Relaxed structures: Ge3Si3N8

In Ge3Si3N8, a fraction x of the Ge atoms was replaced by C. Every composition used one cell of 14 atoms with 3 of these sites, and the atoms and the lattice relaxed.

Ge3Si3N8 (Pm), relaxed in LDA (CP2K):
{"group": "Pm", "cell": {"a": 7.748, "b": 2.966, "c": 7.765, "beta": 119.92}, "sites": [["Ge", "1a", 0.239, 0, 0.4124], ["Ge", "1b", 0.4048, 0.5, 0.1683], ["Ge", "1b", 0.8264, 0.5, 0.2311], ["N", "1a", 0.3204, 0, 0.0177], ["N", "1a", 0.3362, 0, 0.6767], ["N", "1a", 0.701, 0, 0.6724], ["N", "1a", 0.973, 0, 0.3012], ["N", "1b", 0.0274, 0.5, 0.6958], ["N", "1b", 0.3104, 0.5, 0.3376], ["N", "1b", 0.6626, 0.5, 0.9613], ["N", "1b", 0.6693, 0.5, 0.3414], ["Si", "1a", 0.169, 0, 0.7628], ["Si", "1a", 0.5928, 0, 0.8247], ["Si", "1b", 0.7676, 0.5, 0.5967]]}

Ge2CSi3N8 (Pm), unstable to distortion according to a learned potential, relaxed in PBEsol (GPAW):
{"group": "Pm", "cell": {"a": 7.572, "b": 2.919, "c": 7.583, "beta": 119.54}, "sites": [["C", "1a", 0.5693, 0, 0.8047], ["Ge", "1b", 0.7591, 0.5, 0.6067], ["Ge", "1b", 0.8249, 0.5, 0.2104], ["N", "1a", 0.322, 0, 0.0322], ["N", "1a", 0.3539, 0, 0.6775], ["N", "1a", 0.6879, 0, 0.7052], ["N", "1a", 0.9896, 0, 0.2921], ["N", "1b", 0.0383, 0.5, 0.6984], ["N", "1b", 0.3237, 0.5, 0.3467], ["N", "1b", 0.6244, 0.5, 0.9371], ["N", "1b", 0.6655, 0.5, 0.3324], ["Si", "1a", 0.1825, 0, 0.7717], ["Si", "1a", 0.2505, 0, 0.4138], ["Si", "1b", 0.4082, 0.5, 0.1713]]}

Ge2CSi3N8 (Pm), unstable to distortion according to a learned potential, relaxed in LDA (CP2K):
{"group": "Pm", "cell": {"a": 7.488, "b": 2.881, "c": 7.492, "beta": 119.66}, "sites": [["C", "1a", 0.572, 0, 0.8063], ["Ge", "1b", 0.76, 0.5, 0.6069], ["Ge", "1b", 0.8241, 0.5, 0.2121], ["N", "1a", 0.3252, 0, 0.0324], ["N", "1a", 0.3534, 0, 0.6776], ["N", "1a", 0.6861, 0, 0.6991], ["N", "1a", 0.9858, 0, 0.2932], ["N", "1b", 0.0374, 0.5, 0.6994], ["N", "1b", 0.3199, 0.5, 0.3443], ["N", "1b", 0.6316, 0.5, 0.9382], ["N", "1b", 0.6661, 0.5, 0.3339], ["Si", "1a", 0.1822, 0, 0.7715], ["Si", "1a", 0.2477, 0, 0.4129], ["Si", "1b", 0.4085, 0.5, 0.1723]]}

GeC2Si3N8 (Pm), unstable to distortion according to a learned potential, relaxed in PBEsol (GPAW):
{"group": "Pm", "cell": {"a": 7.307, "b": 2.803, "c": 7.327, "beta": 119.64}, "sites": [["C", "1b", 0.1792, 0.5, 0.4306], ["C", "1b", 0.2224, 0.5, 0.7957], ["Ge", "1a", 0.3781, 0, 0.22], ["N", "1a", 0.0476, 0, 0.3703], ["N", "1a", 0.3055, 0, 0.9326], ["N", "1a", 0.6629, 0, 0.6849], ["N", "1a", 0.6665, 0, 0.3325], ["N", "1b", 0.2942, 0.5, 0.3194], ["N", "1b", 0.3119, 0.5, 0.6576], ["N", "1b", 0.721, 0.5, 0.0284], ["N", "1b", 0.9997, 0.5, 0.6933], ["Si", "1a", 0.782, 0, 0.1782], ["Si", "1a", 0.8427, 0, 0.5965], ["Si", "1b", 0.5864, 0.5, 0.76]]}

GeC2Si3N8 (Pm), unstable to distortion according to a learned potential, relaxed in LDA (CP2K):
{"group": "Pm", "cell": {"a": 7.235, "b": 2.771, "c": 7.244, "beta": 119.62}, "sites": [["C", "1b", 0.1794, 0.5, 0.429], ["C", "1b", 0.2235, 0.5, 0.7984], ["Ge", "1a", 0.3796, 0, 0.2212], ["N", "1a", 0.0479, 0, 0.3679], ["N", "1a", 0.3026, 0, 0.9348], ["N", "1a", 0.6626, 0, 0.6851], ["N", "1a", 0.666, 0, 0.3326], ["N", "1b", 0.2966, 0.5, 0.3171], ["N", "1b", 0.3131, 0.5, 0.6582], ["N", "1b", 0.7194, 0.5, 0.0288], ["N", "1b", 0.9985, 0.5, 0.6914], ["Si", "1a", 0.7819, 0, 0.1785], ["Si", "1a", 0.8422, 0, 0.5968], ["Si", "1b", 0.5866, 0.5, 0.7602]]}

C3Si3N8 (Pm), relaxed in r2SCAN (VASP):
{"group": "Pm", "cell": {"a": 6.965, "b": 2.711, "c": 7.05, "beta": 118.95}, "sites": [["C", "1a", 0.2213, 0, 0.3988], ["C", "1b", 0.4148, 0.5, 0.1888], ["C", "1b", 0.8192, 0.5, 0.2243], ["N", "1a", 0.3221, 0, 0.6395], ["N", "1a", 0.3482, 0, 0.057], ["N", "1a", 0.6821, 0, 0.6515], ["N", "1a", 0.9702, 0, 0.3051], ["N", "1b", 0.0312, 0.5, 0.7197], ["N", "1b", 0.294, 0.5, 0.321], ["N", "1b", 0.6649, 0.5, 0.3106], ["N", "1b", 0.6951, 0.5, 0.9934], ["Si", "1a", 0.1803, 0, 0.7798], ["Si", "1a", 0.5957, 0, 0.8313], ["Si", "1b", 0.761, 0.5, 0.5794]]}

C3Si3N8 (Pm), relaxed in LDA (CP2K):
{"group": "Pm", "cell": {"a": 6.884, "b": 2.679, "c": 6.955, "beta": 118.13}, "sites": [["C", "1a", 0.2216, 0, 0.3964], ["C", "1b", 0.419, 0.5, 0.1887], ["C", "1b", 0.8248, 0.5, 0.2255], ["N", "1a", 0.3181, 0, 0.6385], ["N", "1a", 0.3569, 0, 0.0571], ["N", "1a", 0.6683, 0, 0.6413], ["N", "1a", 0.9729, 0, 0.3061], ["N", "1b", 0.0265, 0.5, 0.7317], ["N", "1b", 0.2945, 0.5, 0.319], ["N", "1b", 0.6675, 0.5, 0.3094], ["N", "1b", 0.7037, 0.5, 0.994], ["Si", "1a", 0.177, 0, 0.782], ["Si", "1a", 0.5919, 0, 0.8327], ["Si", "1b", 0.7574, 0.5, 0.5778]]}
